W3Mn (Cmmm)

W3Mn was derived from W3Cr (Cmmm) by replacing Cr by Mn.

How was it computed?
Structure relaxed by r2SCAN in our DFT code. Also run on that structure: PBEsol+SOC (VASP). Relaxed separately: the hybrid HSE06 (our DFT code) and PBEsol (our DFT code).

Computing times, on virtual CPUs of a shared AMD EPYC server
Method | k-points | One run
r2SCAN (our DFT code) | 15×15×4 | 76 s on 1 CPU
PBEsol (our DFT code) | 15×15×4 | 48 s on 1 CPU
PBEsol+SOC (VASP) | 15×15×4 | not given
r2SCAN-L (VASP) | 15×15×4 | not given
r2SCAN+rVV10 (our DFT code) | 15×15×4 | 82 s on 1 CPU
HISS (our DFT code) | 12×12×3 | 1.9 min on 4 CPUs
HSE06 (our DFT code) | 12×12×3 | 1.8 min on 4 CPUs
One run is the wall time to compute the 4-atom cell from scratch, at fixed geometry with those k-points, plus any analysis of its bands, orbitals and charges, which differs between methods.

r2SCAN tends to overstate a metal's moments. The formation energy's elemental references include antiferromagnetic fcc Mn. HSE06 tends to make a metal's bands too wide and its moments too large, so a GGA is often nearer to measurement. The density of states is a broadened average over interpolated bands, and can be 20% or more from the value at the Fermi level itself. The spins were started parallel, and another order may lie lower.

What does the calculation predict?
Property | r2SCAN | HSE06 | PBEsol | PBEsol+SOC
Formation energy (eV/atom) | 0.100 | n/a | 0.073 | n/a
Spin moment per atom (μB) | 0.57 | 0.81 | 0.37 | 0.41
Volume per atom (Å³) | 15.14 | n/a | 14.60 | n/a
Bulk modulus (GPa) | n/a | n/a | 294 | n/a
Density of states at E_F (states/eV per atom) | 0.62 | 0.40 | 0.66 | 0.66
Shear modulus (GPa) | n/a | n/a | 132 | n/a

It has no band gap in r2SCAN, and the states at the Fermi level are mainly W d and Mn d. It has none in HISS or HSE06 either. The machine-learned potential SevenNet-l3i5 disagrees on the shear modulus, giving 79 GPa.

What is known of its stability?
At 0 K, r2SCAN finds no imaginary vibration at the zone centre. In r2SCAN it is unstable against its elements.

Where are the atoms?
The crystal is orthorhombic (Cmmm). Its primitive cell in extended XYZ format, in Å:
4
Lattice="1.584 -2.2015 0 1.584 2.2015 0 0 0 8.6823" pbc="T T T"
Mn 0 0 4.341
W 0 0 0
W 1.584 0 2.247
W 1.584 0 6.435